Relaxed structures: TaNbW4Mo2

In TaNbW4Mo2, every W atom was replaced by Ti, Cr, Co or Re. Each began in the structure of TaNbW4Mo2, and the atoms and the lattice relaxed within its symmetry.

TaNbW4Mo2 (P-4m2), relaxed in PBEsol (Quantum ESPRESSO):
{"group": "P-4m2", "cell": {"a": 4.483, "c": 6.344}, "sites": [["Mo", "2g", 0, 0.5, 0.7496], ["Nb", "1c", 0.5, 0.5, 0.5], ["Ta", "1a", 0, 0, 0], ["W", "1b", 0.5, 0.5, 0], ["W", "1d", 0, 0, 0.5], ["W", "2g", 0, 0.5, 0.2505]]}

TaNbTi4Mo2 (P-4m2), relaxed in PBEsol (Quantum ESPRESSO):
{"group": "P-4m2", "cell": {"a": 4.508, "c": 6.369}, "sites": [["Mo", "2g", 0, 0.5, 0.7497], ["Nb", "1c", 0.5, 0.5, 0.5], ["Ta", "1a", 0, 0, 0], ["Ti", "1b", 0.5, 0.5, 0], ["Ti", "1d", 0, 0, 0.5], ["Ti", "2g", 0, 0.5, 0.2521]]}

TaNbCr4Mo2 (P-4m2), relaxed in PBEsol (Quantum ESPRESSO):
{"group": "P-4m2", "cell": {"a": 4.27, "c": 6.05}, "sites": [["Cr", "1b", 0.5, 0.5, 0], ["Cr", "1d", 0, 0, 0.5], ["Cr", "2g", 0, 0.5, 0.2506], ["Mo", "2g", 0, 0.5, 0.7485], ["Nb", "1c", 0.5, 0.5, 0.5], ["Ta", "1a", 0, 0, 0]]}

TaNbCo4Mo2 (P-4m2), relaxed in PBEsol (Quantum ESPRESSO):
{"group": "P-4m2", "cell": {"a": 4.202, "c": 5.931}, "sites": [["Co", "1b", 0.5, 0.5, 0], ["Co", "1d", 0, 0, 0.5], ["Co", "2g", 0, 0.5, 0.2486], ["Mo", "2g", 0, 0.5, 0.7471], ["Nb", "1c", 0.5, 0.5, 0.5], ["Ta", "1a", 0, 0, 0]]}

TaNbRe4Mo2 (P-4m2), relaxed in PBEsol (Quantum ESPRESSO):
{"group": "P-4m2", "cell": {"a": 4.43, "c": 6.269}, "sites": [["Mo", "2g", 0, 0.5, 0.7493], ["Nb", "1c", 0.5, 0.5, 0.5], ["Re", "1b", 0.5, 0.5, 0], ["Re", "1d", 0, 0, 0.5], ["Re", "2g", 0, 0.5, 0.2493], ["Ta", "1a", 0, 0, 0]]}

TaNbCo4Mo2 (P-4m2), held on the lattice of TaNbW4Mo2, spin-polarized, relaxed in r2SCAN (VASP):
{"group": "P-4m2", "cell": {"a": 4.516, "c": 6.389}, "sites": [["Co", "1b", 0.5, 0.5, 0], ["Co", "1d", 0, 0, 0.5], ["Co", "2g", 0, 0.5, 0.2482], ["Mo", "2g", 0, 0.5, 0.7498], ["Nb", "1c", 0.5, 0.5, 0.5], ["Ta", "1a", 0, 0, 0]]}

TaNbCo4Mo2 (P-4m2), held on the lattice of TaNbW4Mo2, spin-polarized, relaxed in PBEsol (Quantum ESPRESSO):
{"group": "P-4m2", "cell": {"a": 4.483, "c": 6.344}, "sites": [["Co", "1b", 0.5, 0.5, 0], ["Co", "1d", 0, 0, 0.5], ["Co", "2g", 0, 0.5, 0.2456], ["Mo", "2g", 0, 0.5, 0.7485], ["Nb", "1c", 0.5, 0.5, 0.5], ["Ta", "1a", 0, 0, 0]]}
